Computed properties of Li6ZnS4 (P63mc)

Li6ZnS4 was derived from Na6ZnS4 (P63mc) by replacing Na by Li.

The geometry is from r2SCAN (VASP, 520 eV cutoff) under symmetry constraints. Single-point runs followed with the hybrid HSE06@PBE (GPAW). Values from PBEsol (GPAW) and PBE+U (VASP; U = 7.5 eV on Zn d) follow a separate relaxation.

Computing times, on virtual CPUs of a shared server
Method | k-points | One run
r2SCAN (VASP) | 3×3×3 | not given
r2SCAN (GPAW) | 3×3×3 | 6.2 min on 8 CPUs
PBEsol (GPAW) | 3×3×3 | 2.3 min on 2 CPUs
PBE+U (VASP) | 3×3×3 | not given
r2SCAN+D3(BJ) (GPAW) | 3×3×3 | 3.6 min on 2 CPUs
HSE06@PBE (GPAW) | 2×2×2 | 2 min on 2 CPUs
One run is the wall time to compute the 22-atom cell from scratch, at fixed geometry with those k-points, plus any analysis of its bands, orbitals and charges, which differs between methods.

The formation energy's elemental references include the S8 molecule.

Band gap (eV): r2SCAN gives 3.51, HSE06@PBE gives 4.06, PBEsol gives 2.89, PBE+U gives 3.22
Formation energy (eV/atom): r2SCAN gives −1.380, PBEsol gives −1.210
Volume per atom (Å³): r2SCAN gives 16.03, PBEsol gives 15.98, PBE+U gives 16.11
Bulk modulus (GPa): PBEsol gives 41
Harmonic-mean electron mass (m_e): r2SCAN gives 0.366, PBEsol gives 0.354, PBE+U gives 0.375
Harmonic-mean hole mass (m_e): r2SCAN gives 0.75, PBEsol gives 0.69, PBE+U gives 0.73
Shear modulus (GPa): PBEsol gives 14
Debye temperature from elasticity (K): PBEsol gives 328
Highest TO phonon at Γ (cm⁻¹): PBEsol gives 463

In r2SCAN the gap is direct; the valence edge is mainly S p.

At 0 K, PBEsol finds no imaginary vibration at the zone centre.

Hexagonal, P63mc (No. 186), with a = 8.064 Å, c = 6.264 Å
Li 6c (0.3006, 0.1503, 0.024), 6c (0.5378, 0.0756, 0.380)
S 6c (0.1769, 0.3539, 0.133), 2b (2/3, 1/3, 0.121)
Zn 2b (1/3, 2/3, 0.250)